Relaxed structures: In2TeS

Films of In2TeS were cut with (100) or (110) faces. Each has the bulk's composition, and bare surfaces. Indices refer to the conventional cell of the ordered crystal (Pmn21). The in-plane lattice was held at the bulk's, and all atoms relaxed.

In2TeS (Pmn21), relaxed in PBEsol (VASP):
{"group": "Pmn2_1", "cell": {"a": 4.19, "b": 11.122, "c": 4.651}, "sites": [["In", "2a", 0, 0.6441, 0.0829], ["In", "2a", 0, 0.8805, 0.8705], ["S", "2a", 0, 0.0946, 0.0425], ["Te", "2a", 0, 0.3892, 0.0041]]}

The (100) surface of In2TeS (Pmn21), 8.4 Å film, relaxed in PBEsol (VASP):
16
Lattice="4.6505 0 0 0 11.1218 0 0 0 19.2653" pbc="T T F"
Te 2.239 6.577 5.904
S 2.244 10.122 6.533
In 2.411 1.3 7.203
In 2.234 4.076 7.168
In 4.507 7.109 7.643
In 0.511 9.766 8.306
S 4.529 1.076 8.734
Te 4.577 4.481 8.826
Te 2.252 6.641 10.439
S 2.203 10.046 10.531
In 2.836 1.355 10.959
In 2.182 4.013 11.622
In 4.559 7.046 12.097
In 0.086 9.821 12.062
S 4.569 1 12.732
Te 4.565 4.545 13.361

The (110) surface of In2TeS (Pmn21), 7.8 Å film, relaxed in PBEsol (VASP):
16
Lattice="4.6505 0 0 0 11.8849 0 0 0 19.727" pbc="T T F"
Te 0 4.233 6.086
S 2.325 10.103 6.668
In 2.325 3.18 7.542
In 0 9.319 7.729
In 0 6.455 7.923
In 2.325 0.325 8.017
S 0 11.44 9.113
Te 2.325 5.445 9.353
Te 0 2.758 10.374
S 2.325 8.647 10.614
In 0 7.878 11.71
In 2.325 1.747 11.804
In 2.325 10.769 11.998
In 0 5.023 12.185
S 0 9.984 13.059
Te 2.325 3.969 13.641
